Relaxed structures: BaSrF2I2

Films of BaSrF2I2 with (11-20) faces were cut to different thicknesses. Each has the bulk's composition, and bare surfaces. Indices refer to the conventional cell of the ordered crystal (R-3m). The in-plane lattice was held at the bulk's, and all atoms relaxed.

The (11-20) surface of BaSrF2I2 (R-3m), 4.3 Å film, relaxed in PBEsol (VASP):
12
Lattice="12.3025 -0.0001 0 -1.4758 7.2315 0 0 0 15.1306" pbc="T T F"
I 10.216 0.56 6.322
Ba -0.738 3.616 6.316
I 0.611 6.672 6.322
F 6.618 2.075 6.452
F 4.208 5.157 6.452
Sr 6.151 0 7.428
Sr 5.413 3.616 7.703
F 4.946 1.541 8.678
F 5.881 5.69 8.678
Ba 0 0 8.815
I 1.349 3.056 8.809
I 9.478 4.175 8.809

The (11-20) surface of BaSrF2I2 (R-3m), 6.4 Å film, relaxed in PBEsol (VASP):
18
Lattice="12.3025 -0.0001 0 -1.4758 7.2315 0 0 0 17.2612" pbc="T T F"
I 10.259 0.575 5.911
I 0.568 6.656 5.911
Ba -0.738 3.616 6.035
Sr 6.151 0 6.887
F 6.465 2.306 6.91
F 4.361 4.925 6.91
Ba 0 0 8.631
F 4.797 0.719 8.631
I 1.328 3.137 8.631
Sr 5.413 3.616 8.631
I 9.498 4.094 8.631
F 6.03 6.513 8.631
Sr 6.151 0 10.374
F 6.465 2.306 10.351
F 4.361 4.925 10.351
Ba -0.738 3.616 11.226
I 10.259 0.575 11.351
I 0.568 6.656 11.351

The (11-20) surface of BaSrF2I2 (R-3m), 8.5 Å film, relaxed in PBEsol (VASP):
24
Lattice="12.3025 -0.0001 0 -1.4758 7.2315 0 0 0 19.3918" pbc="T T F"
I 10.221 0.576 5.685
I 0.606 6.655 5.685
Ba -0.738 3.616 5.757
F 6.466 2.272 6.871
F 4.361 4.959 6.871
Sr 6.151 0 7.204
Ba 0 0 8.315
I 1.325 3.119 8.324
I 9.502 4.113 8.324
Sr 5.413 3.616 8.502
F 4.941 0.945 8.944
F 5.886 6.286 8.944
F 6.624 2.67 10.448
F 4.203 4.561 10.448
Sr 6.151 0 10.889
I 10.24 0.497 11.068
Ba -0.738 3.616 11.076
I 0.587 6.734 11.068
Sr 5.413 3.616 12.188
F 5.099 1.343 12.521
F 5.728 5.888 12.521
Ba 0 0 13.635
I 1.344 3.04 13.707
I 9.483 4.192 13.707
